Computed properties of Sn3PtSe7S (Cm)

Sn3PtSe7S was derived from Sn3PtS8 (R-3m; itself made from SnS2 by substitution) by replacing 87.5% of the S by Se in an ordered pattern.

The geometry is from PBEsol (VASP, 450 eV cutoff) under symmetry constraints. Single-point runs followed with the hybrid HSE06@PBE (GPAW) and r2SCAN (VASP). Values from the machine-learned potential PET-OMat-S follow a separate relaxation.

Computing times, on virtual CPUs of a shared server
Method | k-points | One run
PBEsol (VASP) | 4×4×4 | not given
r2SCAN (VASP) | 4×4×4 | not given
HSE06@PBE (GPAW) | 3×3×3 | 4.7 min on 4 CPUs
PET-OMat-S | n/a | under 1 s on 1 CPU
One run is the wall time to compute the 12-atom cell from scratch, at fixed geometry with those k-points, plus any analysis of its bands, orbitals and charges, which differs between methods.

Spin-orbit coupling is left out of the properties listed below, though the crystal holds Pt. The formation energy's elemental references include the S8 molecule.

The crystal is monoclinic (Cm). Its primitive cell in POSCAR format:
Sn3PtSe7S
1.0
-3.7719 -2.1958 6.0755
3.7719 -2.1958 6.0755
0 4.4365 6.0918
Se S Sn Pt
7 1 3 1
Direct
0.7527 0.7527 0.7597
0.7361 0.2586 0.7356
0.7325 0.7325 0.2674
0.2586 0.7361 0.7356
0.244 0.244 0.248
0.263 0.7408 0.2656
0.7408 0.263 0.2656
0.2753 0.2753 0.7136
0.4979 0.002 0.5036
0.4981 0.4981 0.0017
0.002 0.4979 0.5036
0.4989 0.4989 0.5001

Pt has 1 S at 2.39 and 5 Se at 2.50 to 2.52 Å.

At 0 K, PET-OMat-S finds no imaginary vibration at the zone centre.

Property | Method and value
Band gap (eV) | PBEsol gives 0.24, HSE06@PBE gives 0.78, r2SCAN gives 0.52
Formation energy (eV/atom) | PBEsol gives −0.373, PET-OMat-S gives −0.373
Volume per atom (Å³) | PBEsol gives 25.35, PET-OMat-S gives 26.74
Bulk modulus (GPa) | PET-OMat-S gives 31

The PBEsol gap is so narrow that the bands may be crossed or inverted.